Relaxed structures: SiS2

The amount of Mg in SiS2 was varied, by putting it in place of one Si atom in cells of 72, 48 and 27 atoms. In each cell the atoms and the lattice relaxed.

Mg substituting for Si in SiS2 (P-3m1), 4.17% Mg, relaxed in r2SCAN+rVV10:
{"group": "P-31m", "cell": {"a": 11.387, "c": 11.803}, "sites": [["Mg", "1a", 0, 0, 0], ["S", "6k", 0, 0.1667, 0.3888], ["S", "6k", 0, 0.1828, 0.8834], ["S", "6k", 0, 0.3337, 0.6109], ["S", "6k", 0, 0.3342, 0.1123], ["S", "12l", 0.1668, 0.5001, 0.3888], ["S", "12l", 0.1671, 0.5021, 0.8887], ["Si", "1b", 0, 0, 0.5], ["Si", "2c", "1/3", "2/3", 0], ["Si", "2d", "1/3", "2/3", 0.5], ["Si", "3f", 0, 0.5, 0], ["Si", "3g", 0, 0.5, 0.5], ["Si", "6i", 0.1658, 0.3316, 0], ["Si", "6j", 0.1668, 0.3335, 0.5]]}

Mg substituting for Si in SiS2 (P-3m1), 4.17% Mg, relaxed in rVV10:
{"group": "P-31m", "cell": {"a": 11.562, "c": 11.607}, "sites": [["Mg", "1a", 0, 0, 0], ["S", "6k", 0, 0.1667, 0.3857], ["S", "6k", 0, 0.182, 0.8811], ["S", "6k", 0, 0.3338, 0.614], ["S", "6k", 0, 0.3341, 0.1154], ["S", "12l", 0.1668, 0.5001, 0.3855], ["S", "12l", 0.1672, 0.5022, 0.8857], ["Si", "1b", 0, 0, 0.5], ["Si", "2c", "1/3", "2/3", 0], ["Si", "2d", "1/3", "2/3", 0.5], ["Si", "3f", 0, 0.5, 0], ["Si", "3g", 0, 0.5, 0.5], ["Si", "6i", 0.1658, 0.3317, 0], ["Si", "6j", 0.1669, 0.3338, 0.5]]}

Mg substituting for Si in SiS2 (P-3m1), 6.25% Mg, relaxed in r2SCAN+rVV10:
{"group": "C2/m", "cell": {"a": 16.445, "b": 13.151, "c": 11.392, "beta": 133.84}, "sites": [["Mg", "2a", 0, 0, 0], ["S", "4i", 0.1103, 0.5, 0.4438], ["S", "4i", 0.1118, 0.5, 0.9452], ["S", "4i", 0.112, 0, 0.4464], ["S", "4i", 0.1158, 0, 0.9319], ["S", "8j", 0.1098, 0.2515, 0.445], ["S", "8j", 0.1103, 0.3765, 0.1938], ["S", "8j", 0.1107, 0.1259, 0.6921], ["S", "8j", 0.1116, 0.376, 0.6955], ["S", "8j", 0.1121, 0.2506, 0.945], ["S", "8j", 0.1161, 0.1367, 0.2072], ["Si", "2b", 0, 0.5, 0], ["Si", "2c", 0, 0, 0.5], ["Si", "2d", 0, 0.5, 0.5], ["Si", "4g", 0, 0.2481, 0], ["Si", "4h", 0, 0.2512, 0.5], ["Si", "8j", 0.0005, 0.1247, 0.2491], ["Si", "8j", 0.0011, 0.375, 0.7518]]}

Mg substituting for Si in SiS2 (P-3m1), 6.25% Mg, relaxed in rVV10:
{"group": "C2/m", "cell": {"a": 16.341, "b": 13.373, "c": 11.53, "beta": 134.79}, "sites": [["Mg", "2a", 0, 0, 0], ["S", "4i", 0.166, 0.5, 0.5507], ["S", "4i", 0.1668, 0.5, 0.0507], ["S", "4i", 0.1668, 0, 0.5526], ["S", "4i", 0.1815, 0, 0.0618], ["S", "8j", 0.0812, 0.3738, 0.6961], ["S", "8j", 0.0834, 0.124, 0.6993], ["S", "8j", 0.0834, 0.3768, 0.1975], ["S", "8j", 0.091, 0.1363, 0.2101], ["S", "8j", 0.1653, 0.2485, 0.5521], ["S", "8j", 0.167, 0.2508, 0.0502], ["Si", "2b", 0, 0.5, 0], ["Si", "2c", 0, 0, 0.5], ["Si", "2d", 0, 0.5, 0.5], ["Si", "4g", 0, 0.2482, 0], ["Si", "4h", 0, 0.2493, 0.5], ["Si", "8j", 0.2486, 0.1242, 0.2476], ["Si", "8j", 0.2496, 0.3751, 0.2479]]}

Mg substituting for Si in SiS2 (P-3m1), 11.1% Mg, relaxed in r2SCAN+rVV10:
{"group": "R-3m", "cell": {"a": 9.867, "c": 17.831}, "sites": [["Mg", "3a", 0, 0, 0], ["S", "18h", 0.0903, 0.5451, 0.7443], ["S", "18h", 0.1106, 0.2212, 0.406], ["S", "18h", 0.111, 0.222, 0.7421], ["Si", "6c", 0, 0, 0.3306], ["Si", "18f", 0, 0.3307, 0]]}

Mg substituting for Si in SiS2 (P-3m1), 11.1% Mg, relaxed in rVV10:
{"group": "R-3m", "cell": {"a": 10.054, "c": 17.327}, "sites": [["Mg", "3a", 0, 0, 0], ["S", "18h", 0.0915, 0.5457, 0.7464], ["S", "18h", 0.1105, 0.2209, 0.4081], ["S", "18h", 0.111, 0.5555, 0.4119], ["Si", "6c", 0, 0, 0.3301], ["Si", "18f", 0, 0.3307, 0]]}
